Relaxed structures: Zr2Ti2CN3

One point defect at a time was put into Zr2Ti2CN3: N vacancy (site 2 of 3); Ti vacancy (next to 6 N); Zr-on-Ti antisite (next to 3 C and 3 N). The perfect cell has 32 atoms. Its lattice was held, and the atoms relaxed.

A neutral N vacancy (site 2 of 3) in Zr2Ti2CN3 (R3m), 32-atom cell, relaxed in r2SCAN (VASP):
{"group": "R3m", "cell": {"a": 6.305, "c": 30.767}, "sites": [["C", "3a", 0, 0, 0.0029], ["C", "9b", 0.1667, 0.3334, 0.3362], ["N", "3a", 0, 0, 0.246], ["N", "3a", 0, 0, 0.7492], ["N", "9b", 0.0001, 0.5001, 0.5026], ["N", "9b", 0.0017, 0.5009, 0.7486], ["N", "9b", 0.0032, 0.5016, 0.2458], ["Ti", "3a", 0, 0, 0.3745], ["Ti", "3a", 0, 0, 0.874], ["Ti", "9b", 0.0154, 0.5077, 0.8756], ["Ti", "9b", 0.1676, 0.3352, 0.7081], ["Zr", "3a", 0, 0, 0.1258], ["Zr", "3a", 0, 0, 0.6247], ["Zr", "9b", 0.0012, 0.5006, 0.625], ["Zr", "9b", 0.1685, 0.337, 0.4581]]}

A neutral N vacancy (site 2 of 3) in Zr2Ti2CN3 (R3m), 32-atom cell, relaxed in PBEsol (Quantum ESPRESSO):
{"group": "R3m", "cell": {"a": 6.251, "c": 30.508}, "sites": [["C", "3a", 0, 0, 0.4969], ["C", "9b", 0.0002, 0.5001, 0.497], ["N", "3a", 0, 0, 0.2539], ["N", "3a", 0, 0, 0.7511], ["N", "9b", 0.0001, 0.5, 0.9973], ["N", "9b", 0.167, 0.3341, 0.085], ["N", "9b", 0.1683, 0.3366, 0.5876], ["Ti", "3a", 0, 0, 0.1252], ["Ti", "3a", 0, 0, 0.6261], ["Ti", "9b", 0.0016, 0.5008, 0.125], ["Ti", "9b", 0.175, 0.3499, 0.9576], ["Zr", "3a", 0, 0, 0.3742], ["Zr", "3a", 0, 0, 0.8755], ["Zr", "9b", 0.005, 0.5025, 0.3754], ["Zr", "9b", 0.1672, 0.3344, 0.2085]]}

A neutral Ti vacancy (next to 6 N) in Zr2Ti2CN3 (R3m), 32-atom cell, relaxed in r2SCAN (VASP):
{"group": "R3m", "cell": {"a": 6.305, "c": 30.767}, "sites": [["C", "3a", 0, 0, 0.0024], ["C", "9b", 0.0029, 0.5014, 0.0029], ["N", "3a", 0, 0, 0.246], ["N", "3a", 0, 0, 0.5029], ["N", "3a", 0, 0, 0.75], ["N", "9b", 0.0184, 0.5092, 0.2475], ["N", "9b", 0.1688, 0.3375, 0.0828], ["N", "9b", 0.1753, 0.3507, 0.8332], ["Ti", "3a", 0, 0, 0.3747], ["Ti", "9b", 0.0002, 0.5001, 0.3743], ["Ti", "9b", 0.1693, 0.3386, 0.2086], ["Zr", "3a", 0, 0, 0.123], ["Zr", "3a", 0, 0, 0.6269], ["Zr", "9b", 0.0034, 0.5017, 0.6228], ["Zr", "9b", 0.1691, 0.3382, 0.4612]]}

A neutral Ti vacancy (next to 6 N) in Zr2Ti2CN3 (R3m), 32-atom cell, relaxed in PBEsol (Quantum ESPRESSO):
{"group": "R3m", "cell": {"a": 6.251, "c": 30.508}, "sites": [["C", "3a", 0, 0, 0.9976], ["C", "9b", 0.168, 0.3361, 0.3304], ["N", "3a", 0, 0, 0.2505], ["N", "3a", 0, 0, 0.4969], ["N", "3a", 0, 0, 0.7541], ["N", "9b", 0.004, 0.502, 0.2509], ["N", "9b", 0.0163, 0.5081, 0.4995], ["N", "9b", 0.1751, 0.3503, 0.086], ["Ti", "3a", 0, 0, 0.625], ["Ti", "9b", 0.0043, 0.5021, 0.1249], ["Ti", "9b", 0.1667, 0.3335, 0.9587], ["Zr", "3a", 0, 0, 0.3732], ["Zr", "3a", 0, 0, 0.877], ["Zr", "9b", 0.0045, 0.5022, 0.8723], ["Zr", "9b", 0.1682, 0.3365, 0.7106]]}

A neutral Zr-on-Ti antisite (next to 3 C and 3 N) in Zr2Ti2CN3 (R3m), 32-atom cell, relaxed in r2SCAN (VASP):
{"group": "R3m", "cell": {"a": 6.305, "c": 30.767}, "sites": [["C", "3a", 0, 0, 0.0026], ["C", "9b", 0.1707, 0.3415, 0.3349], ["N", "3a", 0, 0, 0.246], ["N", "3a", 0, 0, 0.503], ["N", "3a", 0, 0, 0.7492], ["N", "9b", 0.0072, 0.5036, 0.7502], ["N", "9b", 0.1668, 0.3336, 0.8364], ["N", "9b", 0.1672, 0.3344, 0.5791], ["Ti", "3a", 0, 0, 0.8741], ["Ti", "9b", 0.0008, 0.5004, 0.8741], ["Ti", "9b", 0.0016, 0.5008, 0.374], ["Zr", "3a", 0, 0, 0.1261], ["Zr", "3a", 0, 0, 0.3759], ["Zr", "3a", 0, 0, 0.6236], ["Zr", "9b", 0.0009, 0.5005, 0.6244], ["Zr", "9b", 0.1678, 0.3357, 0.46]]}

A neutral Zr-on-Ti antisite (next to 3 C and 3 N) in Zr2Ti2CN3 (R3m), 32-atom cell, relaxed in PBEsol (Quantum ESPRESSO):
{"group": "R3m", "cell": {"a": 6.251, "c": 30.508}, "sites": [["C", "3a", 0, 0, 0.4973], ["C", "9b", 0.0085, 0.5042, 0.4984], ["N", "3a", 0, 0, 0.2541], ["N", "3a", 0, 0, 0.7511], ["N", "3a", 0, 0, 0.9968], ["N", "9b", 0.0011, 0.5005, 0.2543], ["N", "9b", 0.1667, 0.3335, 0.33], ["N", "9b", 0.1707, 0.3413, 0.0835], ["Ti", "3a", 0, 0, 0.6258], ["Ti", "9b", 0.1669, 0.3339, 0.9592], ["Ti", "9b", 0.1674, 0.3347, 0.459], ["Zr", "3a", 0, 0, 0.1241], ["Zr", "3a", 0, 0, 0.3737], ["Zr", "3a", 0, 0, 0.8766], ["Zr", "9b", 0.0021, 0.501, 0.3734], ["Zr", "9b", 0.1671, 0.3343, 0.2091]]}
